Crystal record: Gd3AlN (Pm-3m)

This crystal was built from Sm3AlN (Pm-3m) by replacing Sm by Gd.

Structure relaxed by PBEsol in the program VASP. Also run on that structure: all-electron LDA (Elk). Relaxed separately: the machine-learned potential PET-OMat-S and r2SCAN (VASP).

Computing times, on virtual CPUs of a shared Intel Xeon server
Method | k-points | One run
PBEsol (VASP) | 7×7×7 | not given
LDA (Elk) | 7×7×7 | 12 min on 4 CPUs
r2SCAN (VASP) | 7×7×7 | not given
PET-OMat-S | n/a | under 1 s on 1 CPU
One run is the wall time to compute the 5-atom cell from scratch, at fixed geometry with those k-points, plus any analysis of its bands, orbitals and charges, which differs between methods.

PBEsol: Without U the 4f levels lie too near the Fermi level. r2SCAN: Without U the 4f levels lie too near the Fermi level. LDA: The open 4f shell is treated as ordinary bands, which puts it at or too near the Fermi level, so gaps aren't realistic. The density of states is a broadened average over interpolated bands, and can be 20% or more from the value at the Fermi level itself. The spins were started parallel, and another order may lie lower.

The crystal is cubic (Pm-3m). Its primitive cell in POSCAR format:
Gd3AlN
1.0
4.7764 0 0
0 4.7764 0
0 0 4.7764
N Al Gd
1 1 3
Direct
0.5 0.5 0.5
0 0 0
0.5 0.5 0
0.5 0 0.5
0 0.5 0.5

Property | Method and value
Formation energy (eV/atom) | PBEsol gives −0.952, PET-OMat-S gives −0.899, r2SCAN gives −0.963
Spin moment per atom (μB) | PBEsol gives 4.27, r2SCAN gives 4.37, LDA gives 4.25
Volume per atom (Å³) | PBEsol gives 21.79, PET-OMat-S gives 22.67, r2SCAN gives 22.55
Bulk modulus (GPa) | PET-OMat-S gives 78
Density of states within 0.4 eV of E_F (states/eV per atom) | PBEsol gives 0.73, r2SCAN gives 0.34, LDA gives 1.40

It has no band gap in PBEsol, and the states at the Fermi level are mainly Gd d and Gd f.

The measured lattice constant a is 4.8217 Å (Kirchner, 2006), while PBEsol gives 4.776 Å.

At 0 K, PET-OMat-S finds no imaginary vibration in a supercell of 40 atoms.